Relaxed structures: Rb2SnBr4Cl2

In Rb2SnBr4Cl2, every Rb atom was replaced by Li, Ag or Cs. Each began in the structure of Rb2SnBr4Cl2, and the atoms and the lattice relaxed within its symmetry.

Rb2SnBr4Cl2 (I4/mmm), relaxed in LDA (GPAW):
{"group": "I4/mmm", "cell": {"a": 7.239, "c": 9.98}, "sites": [["Br", "8h", 0.2474, 0.2474, 0.5], ["Cl", "4e", 0, 0, 0.2441], ["Rb", "4d", 0, 0.5, 0.25], ["Sn", "2a", 0, 0, 0]]}

Rb2SnBr4Cl2 (I4/mmm), relaxed in r2SCAN (VASP):
{"group": "I4/mmm", "cell": {"a": 7.521, "c": 10.42}, "sites": [["Br", "8h", 0.2455, 0.2455, 0], ["Cl", "4e", 0, 0, 0.2356], ["Rb", "4d", 0, 0.5, 0.25], ["Sn", "2a", 0, 0, 0]]}

Rb2SnBr4Cl2 (I4/mmm), relaxed in AM05 (SIESTA):
{"group": "I4/mmm", "cell": {"a": 7.632, "c": 10.712}, "sites": [["Br", "8h", 0.2446, 0.2446, 0], ["Cl", "4e", 0, 0, 0.2328], ["Rb", "4d", 0, 0.5, 0.25], ["Sn", "2a", 0, 0, 0]]}

Li2SnBr4Cl2 (I4/mmm), unstable to distortion according to a learned potential, relaxed in r2SCAN (VASP):
{"group": "I4/mmm", "cell": {"a": 7.538, "c": 9.286}, "sites": [["Br", "8h", 0.2447, 0.2447, 0], ["Cl", "4e", 0, 0, 0.2593], ["Li", "4d", 0, 0.5, 0.25], ["Sn", "2a", 0, 0, 0]]}

Li2SnBr4Cl2 (I4/mmm), unstable to distortion according to a learned potential, relaxed in AM05 (SIESTA):
{"group": "I4/mmm", "cell": {"a": 7.513, "c": 9.625}, "sites": [["Br", "8h", 0.2476, 0.2476, 0], ["Cl", "4e", 0, 0, 0.255], ["Li", "4d", 0, 0.5, 0.25], ["Sn", "2a", 0, 0, 0]]}

Ag2SnBr4Cl2 (I4/mmm), unstable to distortion according to a learned potential, relaxed in r2SCAN (VASP):
{"group": "I4/mmm", "cell": {"a": 7.727, "c": 8.184}, "sites": [["Ag", "4d", 0, 0.5, 0.25], ["Br", "8h", 0.2387, 0.2387, 0], ["Cl", "4e", 0, 0, 0.2904], ["Sn", "2a", 0, 0, 0]]}

Ag2SnBr4Cl2 (I4/mmm), unstable to distortion according to a learned potential, relaxed in AM05 (SIESTA):
{"group": "I4/mmm", "cell": {"a": 7.779, "c": 8.117}, "sites": [["Ag", "4d", 0, 0.5, 0.25], ["Br", "8h", 0.2393, 0.2393, 0], ["Cl", "4e", 0, 0, 0.2976], ["Sn", "2a", 0, 0, 0]]}

Cs2SnBr4Cl2 (I4/mmm), relaxed in LDA (GPAW):
{"group": "I4/mmm", "cell": {"a": 7.296, "c": 10.391}, "sites": [["Br", "8h", 0.2488, 0.2488, 0.5], ["Cl", "4e", 0, 0, 0.2358], ["Cs", "4d", 0, 0.5, 0.25], ["Sn", "2a", 0, 0, 0]]}

Cs2SnBr4Cl2 (I4/mmm), relaxed in AM05 (SIESTA):
{"group": "I4/mmm", "cell": {"a": 7.744, "c": 11.121}, "sites": [["Br", "8h", 0.2414, 0.2414, 0], ["Cl", "4e", 0, 0, 0.2249], ["Cs", "4d", 0, 0.5, 0.25], ["Sn", "2a", 0, 0, 0]]}

Cs2SnBr4Cl2 (I4/mmm), held on the lattice of Rb2SnBr4Cl2, relaxed in PBEsol (VASP):
{"group": "I4/mmm", "cell": {"a": 7.444, "c": 10.355}, "sites": [["Br", "8h", 0.248, 0.248, 0], ["Cl", "4e", 0, 0, 0.2374], ["Cs", "4d", 0, 0.5, 0.25], ["Sn", "2a", 0, 0, 0]]}

Cs2SnBr4Cl2 (I4/mmm), held on the lattice of Rb2SnBr4Cl2, relaxed in r2SCAN (VASP):
{"group": "I4/mmm", "cell": {"a": 7.522, "c": 10.418}, "sites": [["Br", "8h", 0.2455, 0.2455, 0], ["Cl", "4e", 0, 0, 0.2357], ["Cs", "4d", 0, 0.5, 0.25], ["Sn", "2a", 0, 0, 0]]}

Cs2SnBr4Cl2 (I4/mmm), held on the lattice of Rb2SnBr4Cl2, relaxed in AM05 (SIESTA):
{"group": "I4/mmm", "cell": {"a": 7.634, "c": 10.714}, "sites": [["Br", "8h", 0.2445, 0.2445, 0], ["Cl", "4e", 0, 0, 0.2327], ["Cs", "4d", 0, 0.5, 0.25], ["Sn", "2a", 0, 0, 0]]}
